Relaxed structures: Ge2Si9C

Biaxial strain was applied to Ge2Si9C in the (0001) plane. Positive strain is tensile. Indices refer to the conventional cell of the ordered crystal (P3m1). The atoms and the rest of the lattice relaxed, so that the only stress is the imposed one.

Ge2Si9C (P3m1), -0.8% biaxial strain in the (0001) plane, relaxed in PBEsol (GPAW):
{"group": "P3m1", "cell": {"a": 3.72, "c": 18.735}, "sites": [["C", "1b", "1/3", "2/3", 0.0257], ["Ge", "1b", "1/3", "2/3", 0.3496], ["Ge", "1c", "2/3", "1/3", 0.9938], ["Si", "1b", "1/3", "2/3", 0.1282], ["Si", "1b", "1/3", "2/3", 0.4777], ["Si", "1b", "1/3", "2/3", 0.6937], ["Si", "1b", "1/3", "2/3", 0.8197], ["Si", "1c", "2/3", "1/3", 0.1756], ["Si", "1c", "2/3", "1/3", 0.3006], ["Si", "1c", "2/3", "1/3", 0.5226], ["Si", "1c", "2/3", "1/3", 0.6485], ["Si", "1c", "2/3", "1/3", 0.8644]]}

Ge2Si9C (P3m1), +0.8% biaxial strain in the (0001) plane, relaxed in PBEsol (GPAW):
{"group": "P3m1", "cell": {"a": 3.78, "c": 18.623}, "sites": [["C", "1b", "1/3", "2/3", 0.0256], ["Ge", "1b", "1/3", "2/3", 0.3492], ["Ge", "1c", "2/3", "1/3", 0.9938], ["Si", "1b", "1/3", "2/3", 0.1288], ["Si", "1b", "1/3", "2/3", 0.4783], ["Si", "1b", "1/3", "2/3", 0.693], ["Si", "1b", "1/3", "2/3", 0.8201], ["Si", "1c", "2/3", "1/3", 0.1753], ["Si", "1c", "2/3", "1/3", 0.3014], ["Si", "1c", "2/3", "1/3", 0.5221], ["Si", "1c", "2/3", "1/3", 0.649], ["Si", "1c", "2/3", "1/3", 0.8635]]}

Ge2Si9C (P3m1), +1.6% biaxial strain in the (0001) plane, relaxed in PBEsol (GPAW):
{"group": "P3m1", "cell": {"a": 3.81, "c": 18.571}, "sites": [["C", "1b", "1/3", "2/3", 0.0255], ["Ge", "1b", "1/3", "2/3", 0.3489], ["Ge", "1c", "2/3", "1/3", 0.9938], ["Si", "1b", "1/3", "2/3", 0.129], ["Si", "1b", "1/3", "2/3", 0.4787], ["Si", "1b", "1/3", "2/3", 0.6927], ["Si", "1b", "1/3", "2/3", 0.8203], ["Si", "1c", "2/3", "1/3", 0.1751], ["Si", "1c", "2/3", "1/3", 0.3017], ["Si", "1c", "2/3", "1/3", 0.5218], ["Si", "1c", "2/3", "1/3", 0.6493], ["Si", "1c", "2/3", "1/3", 0.8631]]}

Ge2Si9C (P3m1), +1.6% biaxial strain in the (0001) plane, other dimensions held, relaxed in PBEsol (GPAW):
{"group": "P3m1", "cell": {"a": 3.81, "c": 18.678}, "sites": [["C", "1b", "1/3", "2/3", 0.0258], ["Ge", "1b", "1/3", "2/3", 0.349], ["Ge", "1c", "2/3", "1/3", 0.9939], ["Si", "1b", "1/3", "2/3", 0.1289], ["Si", "1b", "1/3", "2/3", 0.4785], ["Si", "1b", "1/3", "2/3", 0.6928], ["Si", "1b", "1/3", "2/3", 0.8202], ["Si", "1c", "2/3", "1/3", 0.1752], ["Si", "1c", "2/3", "1/3", 0.3015], ["Si", "1c", "2/3", "1/3", 0.5219], ["Si", "1c", "2/3", "1/3", 0.6491], ["Si", "1c", "2/3", "1/3", 0.8632]]}
